KBeAs (P-6m2)

KBeAs was modelled from NaBeAs (P-6m2) by replacing Na by K.

r2SCAN: meta-GGA DFT (VASP), gave the structure
HSE06: hybrid DFT (VASP), at the r2SCAN geometry

Computing times, on virtual CPUs of a shared Intel Xeon server
Method | k-points | One run
r2SCAN (VASP) | 9×9×6 | not given
MS2 (GPAW) | 9×9×6 | 66 s on 2 CPUs
revPBE0 (VASP) | 5×5×4 | not given
HSE06 (VASP) | 5×5×4 | not given
RPA@r2SCAN (VASP) | n/a | not given
One run is the wall time to compute the 3-atom cell from scratch, at fixed geometry with those k-points, plus any analysis of its bands, orbitals and charges, which differs between methods. The RPA's time for a cell covers about twenty starts of its program, on the primitive cell and several k-meshes, which count as one run.

A mobility here is the drift mobility that phonons alone allow, with no impurities, defects or alloy disorder; a Hall mobility can be 0.6 to 2 times that. It is from the Boltzmann equation at the r2SCAN geometry, with bands fitted to a separate HSE06 run and spin–orbit coupling added. The phonons and couplings are PBEsol's, as the program for them takes no meta-GGA. The phonons are adjusted to match the speeds of sound and zone-centre vibrations of r2SCAN (VASP), and PBEsol's permittivity is lowered by a rule tuned to measured ones. In tests with r2SCAN the mobility was 0.7 to 1.2 times the highest measured one for the purest crystals (Si, Ge, GaAs and InP). Across 33 crystals this ratio was typically 1.3, as it was with PBEsol, and between 0.8 and 5 in four cases out of five. A change of under about 10% can be numerical. For electrons, two kinds of valley lie so close in energy that HSE06's usual error could change the mobility greatly.

data_KBeAs
_symmetry_space_group_name_H-M 'P-6m2'
_symmetry_Int_Tables_number 187
_cell_length_a 3.875
_cell_length_b 3.875
_cell_length_c 5.235
_cell_angle_alpha 90
_cell_angle_beta 90
_cell_angle_gamma 120
loop_
_atom_site_label
_atom_site_fract_x
_atom_site_fract_y
_atom_site_fract_z
Be1 0.3333 0.6667 0.5
K1 0 0 0
As1 0.6667 0.3333 0.5

Band gap (eV): r2SCAN gives 1.31, HSE06 gives 1.72
Formation energy (eV/atom): r2SCAN gives −0.536
Volume per atom (Å³): r2SCAN gives 22.69
Electron mobility at 300 K (mean over directions), in cm²/(V s): r2SCAN gives 76.3

In r2SCAN the gap is indirect; the valence edge is mainly As p and Be p. revPBE0 typically makes a semiconductor's gap 0.6 eV too wide. The hybrid revPBE0 in the program VASP disagrees on the band gap, giving 2.49 eV. LDA in the program ABINIT disagrees on the band gap, giving 0.81 eV.

At 0 K, r2SCAN finds no imaginary vibration at the zone centre. The RPA's numerical error is about 5 meV per atom in a crystal with a clear gap and 15 in one without, or at times three times that, so it doesn't resolve smaller differences. In RPA@r2SCAN (VASP), at the r2SCAN geometry, this crystal's formation energy from the elements is −0.535 eV/atom.